Cs2RbLaF6 (Fm-3m)

Cs2RbLaF6 was built from Cs3TbF6 (Fm-3m) by replacing Tb by Sc, then replacing 33.3% of the Cs by Rb in an ordered pattern, then replacing Sc by La.

Method
HSE06: hybrid DFT (our DFT code), gave the structure
r2SCAN: meta-GGA DFT (our DFT code), relaxed for itself
PET-MAD-S 1.6: machine-learned potential, relaxed for itself
mBJ: DFT with a model potential (VASP), at the HSE06 geometry

Computing times, on virtual CPUs of a shared AMD EPYC server
Method | k-points | One run
HSE06 (our DFT code) | 5×5×5 | 30 s on 4 CPUs
HSE06 (VASP) | 3×3×3 | not given
r2SCAN (our DFT code) | 5×5×5 | 24 s on 1 CPU
mBJ (VASP) | 5×5×5 | not given
CAM-B3LYP (VASP) | 3×3×3 | not given
HSE06+BSE (VASP) | 4×4×4 | not given
PET-MAD-S 1.6 | n/a | under 1 s on 1 CPU
One run is the wall time to compute the 10-atom cell from scratch, at fixed geometry with those k-points, plus any analysis of its bands, orbitals and charges, which differs between methods. Semilocal runs correct the energies, forces and stresses of HSE06 (VASP) for a coarse k-mesh, and a single run's time leaves them out. The time of a method with +BSE in its name includes its semilocal bands and screening, but not the run whose gap it borrows.

A machine-learned potential finds that this structure, once disturbed, distorts and gains at least 30 meV per atom.

Properties
Band gap (eV): HSE06 gives 7.63, r2SCAN gives 6.54, mBJ gives 6.83
Formation energy (eV/atom): HSE06 gives −3.375, r2SCAN gives −3.495, PET-MAD-S 1.6 gives −3.520
Volume per atom (Å³): HSE06 gives 25.16, r2SCAN gives 24.56, PET-MAD-S 1.6 gives 24.29
Harmonic-mean electron mass (m_e): r2SCAN gives 0.495
Highest TO phonon at Γ (cm⁻¹): PET-MAD-S 1.6 gives 463

In HSE06 the gap is direct; the valence edge is mainly F p; the conduction edge is mainly Cs s and F s. CAM-B3LYP typically makes a semiconductor's gap 2.5 eV too wide. The hybrid CAM-B3LYP in the program VASP disagrees on the band gap, giving 10.70 eV.

Stability
At 0 K, PBEsol in our DFT code finds it unstable, with imaginary vibration at the zone centre (down to 89i cm⁻¹).

Structure
Cubic, Fm-3m (No. 225), with a = 10.021 Å
F 24e (0, 0, 0.2694)
Rb 4a (0, 0, 0)
Cs 8c (1/4, 1/4, 1/4)
La 4b (0, 0, 1/2)

Rb has 6 F at 2.70 Å; La has 6 F at 2.31 Å.